Trigonal Ba3Au2Hg2Sb4 from first principles

This crystal was derived from Ca3Au2Zn2Sb4 (P-3m1) by replacing Zn by Hg, then replacing Ca by Ba.

Method
The geometry is from r2SCAN (VASP, 520 eV cutoff) under symmetry constraints. Values from PBEsol (VASP) and the machine-learned potential PET-OMAD-S follow a separate relaxation.

Computing times, on virtual CPUs of a shared AMD EPYC server
Method | k-points | One run
r2SCAN (VASP) | 7×7×2 | not given
r2SCAN (GPAW) | 7×7×2 | 5.5 min on 8 CPUs
PBEsol (VASP) | 7×7×2 | not given
MVS (VASP) | 7×7×2 | not given
HSE06 (VASP) | 4×4×1 | not given
CAM-B3LYP (VASP) | 4×4×1 | not given
PET-OMAD-S | n/a | under 1 s on 1 CPU
One run is the wall time to compute the 11-atom cell from scratch, at fixed geometry with those k-points, plus any analysis of its bands, orbitals and charges, which differs between methods.

Properties
Property | Method and value
Formation energy (eV/atom) | r2SCAN gives −0.823, PBEsol gives −0.715, PET-OMAD-S gives −0.690
Volume per atom (Å³) | r2SCAN gives 31.93, PBEsol gives 30.56, PET-OMAD-S gives 30.64
Bulk modulus (GPa) | PET-OMAD-S gives 44

It has no band gap in r2SCAN.

Stability
At 0 K, PET-OMAD-S finds no imaginary vibration in a supercell of 44 atoms.

Structure
The crystal is trigonal (P-3m1). Its primitive cell in POSCAR format:
Ba3Au2Hg2Sb4
1.0
-2.4083 4.1713 0
-2.4083 -4.1713 0
0 0 17.483
Ba Hg Sb Au
3 2 4 2
Direct
0 0 0
0 0 0.2683
0 0 0.7317
0.3333 0.6667 0.5722
0.6667 0.3333 0.4278
0.3333 0.6667 0.3927
0.6667 0.3333 0.6073
0.3333 0.6667 0.866
0.6667 0.3333 0.134
0.3333 0.6667 0.1355
0.6667 0.3333 0.8645

Hg has 4 Sb at 2.85 to 3.14 Å.